Relaxed structures: CdZnSn2O6

One point defect at a time was put into CdZnSn2O6: O vacancy (4-fold site); Sn-on-Zn antisite; Cd vacancy. The perfect cell has 40 atoms. Its lattice was held, and the atoms relaxed.

A neutral O vacancy (4-fold site) in CdZnSn2O6 (R3), 40-atom cell, relaxed in PBEsol:
39
Lattice="0 6.2419 4.797 -5.4056 -3.1209 4.797 5.4056 -3.1209 4.797" pbc="T T T"
Sn -0.012 -0.005 2.221
O -0.809 -1.458 3.559
O 1.661 -0.022 3.558
O -0.819 1.436 3.562
Zn 2.833 -1.543 4.216
Zn -2.694 -1.573 4.397
Zn -0.008 3.121 4.361
Cd 0.136 -0.215 5.434
O -1.851 -2.825 6.025
O 3.587 -2.8 6.031
O 3.228 -0.184 6.018
O -1.564 2.946 6.016
O 0.604 4.557 6.026
O -4.309 -1.709 6.069
O -2.02 -0.135 6.057
O 0.914 1.791 6.057
Sn 0.073 -2.957 6.83
Sn -2.707 1.552 6.986
Sn 2.703 1.556 7.006
Sn -0.006 3.108 7.428
Sn -2.72 -1.559 7.46
Sn 2.752 -1.569 7.524
O -0.772 -4.492 8.243
O 1.713 -3.12 8.335
O -3.55 0.117 8.339
O 1.859 0.102 8.33
O -1.05 1.58 8.331
O 4.374 1.584 8.313
O -3.545 3.025 8.301
O 1.863 3.044 8.34
O -0.876 -1.667 8.37
Zn -0.032 0.012 9.152
Cd -0.035 -3.117 10.058
Cd -2.722 1.558 10.112
Cd 2.7 1.557 10.132
O 0.923 -1.279 10.819
O -1.584 -0.176 10.828
O 0.61 1.453 10.755
Sn 0.011 0.041 12.196
